Relaxed structures: Cd4HgZnSe6

In Cd4HgZnSe6, one Cd atom in 16 (site 3 of 4) was replaced by Cu, Ag or In. All runs used one cell of 48 atoms, in which the atoms and the lattice relaxed.

Cd4HgZnSe6 (P3m1), relaxed in r2SCAN+rVV10:
{"group": "P3m1", "cell": {"a": 4.256, "c": 21.03}, "sites": [["Cd", "1a", 0, 0, 0.8289], ["Cd", "1c", "2/3", "1/3", 0.3405], ["Cd", "1c", "2/3", "1/3", 0.6589], ["Cd", "1c", "2/3", "1/3", 0.9987], ["Hg", "1a", 0, 0, 0.1685], ["Se", "1a", 0, 0, 0.0427], ["Se", "1a", 0, 0, 0.3844], ["Se", "1a", 0, 0, 0.7035], ["Se", "1c", "2/3", "1/3", 0.215], ["Se", "1c", "2/3", "1/3", 0.5331], ["Se", "1c", "2/3", "1/3", 0.8733], ["Zn", "1a", 0, 0, 0.5008]]}

Cd4HgZnSe6 (P3m1), relaxed in r2SCANh:
{"group": "P3m1", "cell": {"a": 4.275, "c": 21.074}, "sites": [["Cd", "1a", 0, 0, 0.8292], ["Cd", "1c", "2/3", "1/3", 0.3404], ["Cd", "1c", "2/3", "1/3", 0.6592], ["Cd", "1c", "2/3", "1/3", 0.999], ["Hg", "1a", 0, 0, 0.1687], ["Se", "1a", 0, 0, 0.0427], ["Se", "1a", 0, 0, 0.384], ["Se", "1a", 0, 0, 0.7036], ["Se", "1c", "2/3", "1/3", 0.2146], ["Se", "1c", "2/3", "1/3", 0.5333], ["Se", "1c", "2/3", "1/3", 0.8733], ["Zn", "1a", 0, 0, 0.5006]]}

Cu substituting for Cd (site 3 of 4) in Cd4HgZnSe6 (P3m1), 1 in 16, spin-polarized, relaxed in r2SCAN:
{"group": "P3m1", "cell": {"a": 8.506, "c": 21.078}, "sites": [["Cd", "1a", 0, 0, 0.6589], ["Cd", "1a", 0, 0, 0.9973], ["Cd", "1c", "2/3", "1/3", 0.8278], ["Cd", "3d", 0.0004, 0.5002, 0.6564], ["Cd", "3d", 0.0058, 0.5029, 0.3421], ["Cd", "3d", 0.1677, 0.3354, 0.8285], ["Cd", "3d", 0.5014, 0.0028, 0.0003], ["Cu", "1a", 0, 0, 0.3424], ["Hg", "1c", "2/3", "1/3", 0.175], ["Hg", "3d", 0.1598, 0.3196, 0.1697], ["Se", "1a", 0, 0, 0.2274], ["Se", "1a", 0, 0, 0.5333], ["Se", "1a", 0, 0, 0.8723], ["Se", "1c", "2/3", "1/3", 0.0469], ["Se", "1c", "2/3", "1/3", 0.3825], ["Se", "1c", "2/3", "1/3", 0.7023], ["Se", "3d", 0.0012, 0.5006, 0.5305], ["Se", "3d", 0.0051, 0.5026, 0.2158], ["Se", "3d", 0.1554, 0.3109, 0.3807], ["Se", "3d", 0.1659, 0.3318, 0.0441], ["Se", "3d", 0.1674, 0.3348, 0.7031], ["Se", "3d", 0.5004, 0.0009, 0.8745], ["Zn", "1c", "2/3", "1/3", 0.4986], ["Zn", "3d", 0.1649, 0.3297, 0.497]]}

Cu substituting for Cd (site 3 of 4) in Cd4HgZnSe6 (P3m1), 1 in 16, spin-polarized, relaxed in PBEsol:
{"group": "P3m1", "cell": {"a": 8.437, "c": 20.9}, "sites": [["Cd", "1a", 0, 0, 0.6588], ["Cd", "1a", 0, 0, 0.9973], ["Cd", "1c", "2/3", "1/3", 0.8277], ["Cd", "3d", 0.0004, 0.5002, 0.6564], ["Cd", "3d", 0.0064, 0.5032, 0.3423], ["Cd", "3d", 0.1677, 0.3354, 0.8285], ["Cd", "3d", 0.5012, 0.0024, 0.0002], ["Cu", "1a", 0, 0, 0.3425], ["Hg", "1c", "2/3", "1/3", 0.1746], ["Hg", "3d", 0.1598, 0.3196, 0.1701], ["Se", "1a", 0, 0, 0.2279], ["Se", "1a", 0, 0, 0.5331], ["Se", "1a", 0, 0, 0.8723], ["Se", "1c", "2/3", "1/3", 0.0468], ["Se", "1c", "2/3", "1/3", 0.3823], ["Se", "1c", "2/3", "1/3", 0.7022], ["Se", "3d", 0.0013, 0.5006, 0.5305], ["Se", "3d", 0.0049, 0.5024, 0.2158], ["Se", "3d", 0.155, 0.31, 0.3802], ["Se", "3d", 0.1658, 0.3317, 0.0443], ["Se", "3d", 0.1673, 0.3347, 0.7031], ["Se", "3d", 0.5004, 0.0009, 0.8744], ["Zn", "1c", "2/3", "1/3", 0.4989], ["Zn", "3d", 0.165, 0.33, 0.497]]}

Cu substituting for Cd (site 3 of 4) in Cd4HgZnSe6 (P3m1), 1 in 16, spin-polarized, relaxed in r2SCAN+rVV10:
{"group": "P3m1", "cell": {"a": 8.453, "c": 20.992}, "sites": [["Cd", "1a", 0, 0, 0.6589], ["Cd", "1a", 0, 0, 0.9969], ["Cd", "1c", "2/3", "1/3", 0.8274], ["Cd", "3d", 0.0005, 0.5002, 0.656], ["Cd", "3d", 0.0064, 0.5032, 0.3419], ["Cd", "3d", 0.1679, 0.3359, 0.8284], ["Cd", "3d", 0.5019, 0.0038, 0.0004], ["Cu", "1a", 0, 0, 0.3427], ["Hg", "1c", "2/3", "1/3", 0.1763], ["Hg", "3d", 0.159, 0.318, 0.1693], ["Se", "1a", 0, 0, 0.2281], ["Se", "1a", 0, 0, 0.5334], ["Se", "1a", 0, 0, 0.8721], ["Se", "1c", "2/3", "1/3", 0.048], ["Se", "1c", "2/3", "1/3", 0.3823], ["Se", "1c", "2/3", "1/3", 0.7022], ["Se", "3d", 0.0012, 0.5006, 0.5303], ["Se", "3d", 0.0065, 0.5032, 0.2158], ["Se", "3d", 0.1553, 0.3106, 0.3808], ["Se", "3d", 0.1658, 0.3317, 0.0441], ["Se", "3d", 0.1675, 0.335, 0.7032], ["Se", "3d", 0.5006, 0.0012, 0.8748], ["Zn", "1c", "2/3", "1/3", 0.4985], ["Zn", "3d", 0.1649, 0.3298, 0.4971]]}

Ag substituting for Cd (site 3 of 4) in Cd4HgZnSe6 (P3m1), 1 in 16, spin-polarized, relaxed in r2SCAN:
{"group": "P3m1", "cell": {"a": 8.533, "c": 21.17}, "sites": [["Ag", "1a", 0, 0, 0.3412], ["Cd", "1a", 0, 0, 0.6581], ["Cd", "1a", 0, 0, 0.998], ["Cd", "1c", "2/3", "1/3", 0.8283], ["Cd", "3d", 0.0001, 0.5, 0.6585], ["Cd", "3d", 0.0035, 0.5018, 0.3414], ["Cd", "3d", 0.1668, 0.3337, 0.8286], ["Cd", "3d", 0.5018, 0.0036, 0.9986], ["Hg", "1c", "2/3", "1/3", 0.1735], ["Hg", "3d", 0.1629, 0.3258, 0.1672], ["Se", "1a", 0, 0, 0.2179], ["Se", "1a", 0, 0, 0.5329], ["Se", "1a", 0, 0, 0.873], ["Se", "1c", "2/3", "1/3", 0.0458], ["Se", "1c", "2/3", "1/3", 0.3834], ["Se", "1c", "2/3", "1/3", 0.7034], ["Se", "3d", 0.0044, 0.5022, 0.2153], ["Se", "3d", 0.1647, 0.3294, 0.3843], ["Se", "3d", 0.1666, 0.3332, 0.7036], ["Se", "3d", 0.1669, 0.3339, 0.0421], ["Se", "3d", 0.5002, 0.0004, 0.8735], ["Se", "3d", 0.5002, 0.0005, 0.5331], ["Zn", "1c", "2/3", "1/3", 0.4999], ["Zn", "3d", 0.167, 0.334, 0.4997]]}

Ag substituting for Cd (site 3 of 4) in Cd4HgZnSe6 (P3m1), 1 in 16, spin-polarized, relaxed in PBEsol:
{"group": "P3m1", "cell": {"a": 8.464, "c": 20.985}, "sites": [["Ag", "1a", 0, 0, 0.3414], ["Cd", "1a", 0, 0, 0.6579], ["Cd", "1a", 0, 0, 0.998], ["Cd", "1c", "2/3", "1/3", 0.8283], ["Cd", "3d", 0.0001, 0.5, 0.6584], ["Cd", "3d", 0.004, 0.502, 0.3414], ["Cd", "3d", 0.1669, 0.3337, 0.8285], ["Cd", "3d", 0.5016, 0.0032, 0.9987], ["Hg", "1c", "2/3", "1/3", 0.1732], ["Hg", "3d", 0.1628, 0.3257, 0.1677], ["Se", "1a", 0, 0, 0.2188], ["Se", "1a", 0, 0, 0.5327], ["Se", "1a", 0, 0, 0.8729], ["Se", "1c", "2/3", "1/3", 0.0457], ["Se", "1c", "2/3", "1/3", 0.3831], ["Se", "1c", "2/3", "1/3", 0.7034], ["Se", "3d", 0.0042, 0.5021, 0.2153], ["Se", "3d", 0.1639, 0.3278, 0.3838], ["Se", "3d", 0.1666, 0.3332, 0.7035], ["Se", "3d", 0.1668, 0.3337, 0.0424], ["Se", "3d", 0.5002, 0.0004, 0.533], ["Se", "3d", 0.5002, 0.0004, 0.8735], ["Zn", "1c", "2/3", "1/3", 0.5], ["Zn", "3d", 0.167, 0.3341, 0.4998]]}

Ag substituting for Cd (site 3 of 4) in Cd4HgZnSe6 (P3m1), 1 in 16, spin-polarized, relaxed in r2SCAN+rVV10:
{"group": "P3m1", "cell": {"a": 8.479, "c": 21.086}, "sites": [["Ag", "1a", 0, 0, 0.3411], ["Cd", "1a", 0, 0, 0.6578], ["Cd", "1a", 0, 0, 0.9979], ["Cd", "1c", "2/3", "1/3", 0.828], ["Cd", "3d", 0.0001, 0.5001, 0.6582], ["Cd", "3d", 0.0038, 0.5019, 0.3412], ["Cd", "3d", 0.1669, 0.3338, 0.8284], ["Cd", "3d", 0.5021, 0.0043, 0.9986], ["Hg", "1c", "2/3", "1/3", 0.1741], ["Hg", "3d", 0.1627, 0.3253, 0.1669], ["Se", "1a", 0, 0, 0.2183], ["Se", "1a", 0, 0, 0.5328], ["Se", "1a", 0, 0, 0.8731], ["Se", "1c", "2/3", "1/3", 0.0466], ["Se", "1c", "2/3", "1/3", 0.3834], ["Se", "1c", "2/3", "1/3", 0.7034], ["Se", "3d", 0.0051, 0.5026, 0.2154], ["Se", "3d", 0.1645, 0.329, 0.3845], ["Se", "3d", 0.1666, 0.3333, 0.7037], ["Se", "3d", 0.167, 0.3339, 0.0421], ["Se", "3d", 0.5002, 0.0005, 0.533], ["Se", "3d", 0.5003, 0.0006, 0.8737], ["Zn", "1c", "2/3", "1/3", 0.4998], ["Zn", "3d", 0.167, 0.334, 0.4999]]}

In substituting for Cd (site 3 of 4) in Cd4HgZnSe6 (P3m1), 1 in 16, relaxed in r2SCAN:
{"group": "P3m1", "cell": {"a": 8.568, "c": 21.24}, "sites": [["Cd", "1a", 0, 0, 0.6608], ["Cd", "1a", 0, 0, 0.9973], ["Cd", "1c", "2/3", "1/3", 0.8288], ["Cd", "3d", 0.0005, 0.5002, 0.9978], ["Cd", "3d", 0.1669, 0.3337, 0.8289], ["Cd", "3d", 0.5001, 0.0002, 0.6598], ["Cd", "3d", 0.5023, 0.0045, 0.3384], ["Hg", "1c", "2/3", "1/3", 0.1663], ["Hg", "3d", 0.1679, 0.3358, 0.1669], ["In", "1a", 0, 0, 0.3407], ["Se", "1a", 0, 0, 0.217], ["Se", "1a", 0, 0, 0.5345], ["Se", "1a", 0, 0, 0.8722], ["Se", "1c", "2/3", "1/3", 0.0413], ["Se", "1c", "2/3", "1/3", 0.3861], ["Se", "1c", "2/3", "1/3", 0.7034], ["Se", "3d", 0.0002, 0.5001, 0.5338], ["Se", "3d", 0.1663, 0.3327, 0.0417], ["Se", "3d", 0.1666, 0.3331, 0.3858], ["Se", "3d", 0.1669, 0.3338, 0.7035], ["Se", "3d", 0.5, 0.0001, 0.8725], ["Se", "3d", 0.5004, 0.0009, 0.2149], ["Zn", "1c", "2/3", "1/3", 0.5022], ["Zn", "3d", 0.1665, 0.333, 0.5034]]}

In substituting for Cd (site 3 of 4) in Cd4HgZnSe6 (P3m1), 1 in 16, relaxed in PBEsol:
{"group": "P3m1", "cell": {"a": 8.516, "c": 20.981}, "sites": [["Cd", "1a", 0, 0, 0.6599], ["Cd", "1a", 0, 0, 0.9979], ["Cd", "1c", "2/3", "1/3", 0.8293], ["Cd", "3d", 0.0016, 0.5008, 0.9982], ["Cd", "3d", 0.1667, 0.3334, 0.8289], ["Cd", "3d", 0.5001, 0.0003, 0.6599], ["Cd", "3d", 0.5025, 0.0051, 0.3385], ["Hg", "1c", "2/3", "1/3", 0.1657], ["Hg", "3d", 0.1682, 0.3363, 0.1682], ["In", "1a", 0, 0, 0.342], ["Se", "1a", 0, 0, 0.2158], ["Se", "1a", 0, 0, 0.5333], ["Se", "1a", 0, 0, 0.8724], ["Se", "1c", "2/3", "1/3", 0.0406], ["Se", "1c", "2/3", "1/3", 0.3856], ["Se", "1c", "2/3", "1/3", 0.7036], ["Se", "3d", 0.0002, 0.5001, 0.5336], ["Se", "3d", 0.0004, 0.5002, 0.8726], ["Se", "3d", 0.1663, 0.3325, 0.0424], ["Se", "3d", 0.1667, 0.3333, 0.7032], ["Se", "3d", 0.1687, 0.3375, 0.3849], ["Se", "3d", 0.5011, 0.0021, 0.2141], ["Zn", "1c", "2/3", "1/3", 0.5029], ["Zn", "3d", 0.1669, 0.3337, 0.5035]]}

In substituting for Cd (site 3 of 4) in Cd4HgZnSe6 (P3m1), 1 in 16, relaxed in r2SCAN+rVV10:
{"group": "P3m1", "cell": {"a": 8.513, "c": 21.165}, "sites": [["Cd", "1a", 0, 0, 0.6605], ["Cd", "1a", 0, 0, 0.9971], ["Cd", "1c", "2/3", "1/3", 0.8286], ["Cd", "3d", 0.0006, 0.5003, 0.9977], ["Cd", "3d", 0.1669, 0.3337, 0.8287], ["Cd", "3d", 0.5001, 0.0002, 0.6596], ["Cd", "3d", 0.5023, 0.0046, 0.3382], ["Hg", "1c", "2/3", "1/3", 0.166], ["Hg", "3d", 0.1677, 0.3354, 0.1667], ["In", "1a", 0, 0, 0.3407], ["Se", "1a", 0, 0, 0.2172], ["Se", "1a", 0, 0, 0.5344], ["Se", "1a", 0, 0, 0.8723], ["Se", "1c", "2/3", "1/3", 0.0415], ["Se", "1c", "2/3", "1/3", 0.3864], ["Se", "1c", "2/3", "1/3", 0.7035], ["Se", "3d", 0.0002, 0.5001, 0.5338], ["Se", "3d", 0.1663, 0.3326, 0.0418], ["Se", "3d", 0.1667, 0.3334, 0.3861], ["Se", "3d", 0.1669, 0.3338, 0.7036], ["Se", "3d", 0.5, 0.0001, 0.8727], ["Se", "3d", 0.5004, 0.0008, 0.215], ["Zn", "1c", "2/3", "1/3", 0.5024], ["Zn", "3d", 0.1665, 0.3331, 0.5036]]}

In substituting for Cd (site 3 of 4) in Cd4HgZnSe6 (P3m1), 1 in 16, relaxed in HSE06:
{"group": "P3m1", "cell": {"a": 8.603, "c": 21.195}, "sites": [["Cd", "1a", 0, 0, 0.6611], ["Cd", "1a", 0, 0, 0.9982], ["Cd", "1c", "2/3", "1/3", 0.8297], ["Cd", "3d", 0.001, 0.5005, 0.9986], ["Cd", "3d", 0.1668, 0.3335, 0.8295], ["Cd", "3d", 0.5001, 0.0003, 0.6605], ["Cd", "3d", 0.5024, 0.0047, 0.3378], ["Hg", "1c", "2/3", "1/3", 0.1661], ["Hg", "3d", 0.1683, 0.3365, 0.168], ["In", "1a", 0, 0, 0.3407], ["Se", "1a", 0, 0, 0.2165], ["Se", "1a", 0, 0, 0.5343], ["Se", "1a", 0, 0, 0.8725], ["Se", "1c", "2/3", "1/3", 0.041], ["Se", "1c", "2/3", "1/3", 0.3849], ["Se", "1c", "2/3", "1/3", 0.7037], ["Se", "3d", 0.0002, 0.5001, 0.534], ["Se", "3d", 0.0002, 0.5001, 0.8727], ["Se", "3d", 0.1663, 0.3326, 0.0423], ["Se", "3d", 0.1667, 0.3335, 0.3841], ["Se", "3d", 0.1668, 0.3336, 0.7035], ["Se", "3d", 0.5009, 0.0017, 0.2137], ["Zn", "1c", "2/3", "1/3", 0.502], ["Zn", "3d", 0.1666, 0.3333, 0.5028]]}
